Computed properties of Ag3Cl5F (Imm2)

This crystal was built from AuF2 (C2/m) by replacing Au by Ag, then replacing 83.3% of the F by Cl in an ordered pattern.

The geometry is from r2SCAN+D3(BJ) (VASP, 520 eV cutoff) under symmetry constraints. Values from rev-vdW-DF2 (Quantum ESPRESSO) follow a separate relaxation.

Computing times, on virtual CPUs of a shared Intel Xeon server
Method | k-points | One run
r2SCAN+D3(BJ) (VASP) | 7×7×7 | not given
r2SCAN+D3(BJ) (GPAW) | 7×7×7 | 5.7 min on 8 CPUs
rev-vdW-DF2 (Quantum ESPRESSO) | 7×7×7 | not given
SCAN+rVV10 (VASP) | 7×7×7 | not given
One run is the wall time to compute the 9-atom cell from scratch, at fixed geometry with those k-points, plus any analysis of its bands, orbitals and charges, which differs between methods.

The cell's proportions changed by 31% as it relaxed. A machine-learned potential finds that this structure, once disturbed, distorts and gains at least 14 meV per atom. The density of states is a broadened average over interpolated bands, and can be 20% or more from the value at the Fermi level itself.

Method | Volume per atom (Å³) | Density of states within 0.4 eV of E_F (states/eV per atom)
r2SCAN+D3(BJ) | 22.80 | 0.61
rev-vdW-DF2 | 23.49 | 0.62

It has no band gap in r2SCAN+D3(BJ), and the states at the Fermi level are mainly Cl p and Ag d.

data_Ag3Cl5F
_symmetry_space_group_name_H-M 'Imm2'
_symmetry_Int_Tables_number 44
_cell_length_a 6.134
_cell_length_b 10.595
_cell_length_c 6.314
_cell_angle_alpha 90
_cell_angle_beta 90
_cell_angle_gamma 90
loop_
_atom_site_label
_atom_site_fract_x
_atom_site_fract_y
_atom_site_fract_z
Cl1 0.5 0 0.2167
Cl2 0 0.1566 0.7577
F1 0 0.5 0.1802
Cl3 0 0.1836 0.282
Ag1 0 0 0.0398
Ag2 0 0.3348 0.9919